Trigonal Ca2Si3B from first principles

Ca2Si3B was built from Ba2Si3C (R32; itself made from BaSi2 by substitution) by replacing Ba by Ca, then replacing C by B.

How was it computed?
PBE: plane-wave DFT (GPAW), gave the structure
PET-MAD-S 1.6: machine-learned potential, relaxed for itself

Computing times, on virtual CPUs of a shared server
Method | k-points | One run
PBE (GPAW) | 5×5×5 | 1.9 min on 2 CPUs
PET-MAD-S 1.6 | n/a | under 1 s on 1 CPU
One run is the wall time to compute the 12-atom cell from scratch, at fixed geometry with those k-points, plus any analysis of its bands, orbitals and charges, which differs between methods.

The density of states is a broadened average over interpolated bands, and can be 20% or more from the value at the Fermi level itself.

Where are the atoms?
data_Ca2Si3B
_symmetry_space_group_name_H-M 'R32'
_symmetry_Int_Tables_number 155
_cell_length_a 8.588
_cell_length_b 8.588
_cell_length_c 10.57
_cell_angle_alpha 90
_cell_angle_beta 90
_cell_angle_gamma 120
loop_
_atom_site_label
_atom_site_fract_x
_atom_site_fract_y
_atom_site_fract_z
B1 0 0 0.2937
Si1 0.2606 0.0591 0.268
Ca1 0 0.7604 0.5
Ca2 0 0 0

What is known of its stability?
At 0 K, PET-MAD-S 1.6 finds no imaginary vibration at the zone centre.

What does the calculation predict?
Property | Method and value
Formation energy (eV/atom) | PBE gives −0.256, PET-MAD-S 1.6 gives −0.344
Volume per atom (Å³) | PBE gives 18.75, PET-MAD-S 1.6 gives 18.30
Bulk modulus (GPa) | PET-MAD-S 1.6 gives 76
Density of states within 0.4 eV of E_F (states/eV per atom) | PBE gives 0.28

It has no band gap in PBE.